Crystal record: Ru2Co2Cu3Al7 (P4mm)

This crystal was built from Ru2Ir2Cu3Al7 (P4mm; itself made from RuAl by substitution) by replacing Ir by Co.

PBE: plane-wave DFT (VASP), gave the structure
PET-OMat-S: machine-learned potential, relaxed for itself
r2SCAN: meta-GGA DFT (VASP), at the PBE geometry

Computing times, on virtual CPUs of a shared server
Method | k-points | One run
PBE (VASP) | 11×11×2 | 3.3 min on 12 CPUs
r2SCAN (VASP) | 11×11×2 | 22 min on 12 CPUs
PET-OMat-S | n/a | under 1 s on 1 CPU
One run is the wall time to compute the 14-atom cell from scratch, at fixed geometry with those k-points, plus any analysis of its bands, orbitals and charges, which differs between methods.

The density of states is a broadened average over interpolated bands, and can be 20% or more from the value at the Fermi level itself. The spins were started parallel, and another order may lie lower.

The crystal is tetragonal (P4mm). Its primitive cell in extended XYZ format, in Å:
14
Lattice="0 0 2.9677 -2.9677 0 0 0 -20.606 0" pbc="T T T"
Al 0 -20.59 0
Al 0 -2.937 0
Al 0 -5.703 0
Al 0 -8.744 0
Al 0 -11.803 0
Al 0 -14.867 0
Al 0 -17.77 0
Cu -1.484 -7.25 1.484
Cu -1.484 -10.268 1.484
Cu -1.484 -13.296 1.484
Ru -1.484 -1.473 1.484
Ru -1.484 -16.262 1.484
Co -1.484 -4.415 1.484
Co -1.484 -19.167 1.484

Formation energy (eV/atom): PBE gives −0.450, PET-OMat-S gives −0.448
Spin moment per atom (μB): PBE gives 0.02, r2SCAN gives 0.04
Volume per atom (Å³): PBE gives 12.96, PET-OMat-S gives 12.91
Bulk modulus (GPa): PET-OMat-S gives 149
Density of states within 0.4 eV of E_F (states/eV per atom): PBE gives 0.40, r2SCAN gives 0.34

It has no band gap in PBE, and the states at the Fermi level are mainly Co d and Ru d.

At 0 K, PET-OMat-S finds it unstable, with imaginary vibration in a supercell of 56 atoms (down to 31i cm⁻¹).